Relaxed structures: CdS

Films of CdS with (110) faces were cut to different thicknesses. Each has the bulk's composition, and bare surfaces. The in-plane lattice was held at the bulk's, and all atoms relaxed.

The (110) surface of CdS (F-43m), 14.4 Å film, relaxed in PBEsol (VASP):
14
Lattice="5.8328 0 0 0 4.1244 0 0 0 25.3741" pbc="T T F"
S 4.409 0 6.33
Cd 3.244 2.062 6.961
Cd 5.747 0 8.451
S 1.377 2.062 8.59
S 4.326 0 10.59
Cd 2.856 2.062 10.656
Cd 5.743 0 12.687
S 1.376 2.062 12.687
Cd 2.856 2.062 14.718
S 4.326 0 14.784
S 1.377 2.062 16.784
Cd 5.747 0 16.924
Cd 3.244 2.062 18.413
S 4.409 0 19.044

The (110) surface of CdS (F-43m), 18.6 Å film, relaxed in PBEsol (VASP):
18
Lattice="5.8328 0 0 0 4.1244 0 0 0 29.4987" pbc="T T F"
S 4.421 0 6.324
Cd 3.259 2.062 6.962
Cd 5.764 0 8.44
S 1.393 2.062 8.592
S 4.339 0 10.579
Cd 2.87 2.062 10.662
Cd 5.768 0 12.663
S 1.398 2.062 12.698
S 4.329 0 14.749
Cd 2.869 2.062 14.749
Cd 5.768 0 16.835
S 1.398 2.062 16.801
Cd 2.87 2.062 18.837
S 4.339 0 18.92
S 1.393 2.062 20.907
Cd 5.764 0 21.059
Cd 3.259 2.062 22.537
S 4.421 0 23.175
